Relaxed structures: Li7BiO6

In Li7BiO6, every Bi atom was replaced by Sb or Ta. Each began in the structure of Li7BiO6, and the atoms and the lattice relaxed within its symmetry.

Li7TaO6 (R3), held on the lattice of Li7BiO6, relaxed in PBEsol:
{"group": "R3", "cell": {"a": 5.625, "c": 15.051}, "sites": [["Li", "3a", 0, 0, 0.65], ["Li", "9b", 0.0036, 0.389, 0.1137], ["Li", "9b", 0.0128, 0.7258, 0.2179], ["O", "9b", 0.0531, 0.6762, 0.7478], ["O", "9b", 0.0609, 0.3579, 0.587], ["Ta", "3a", 0, 0, 0.0017]]}
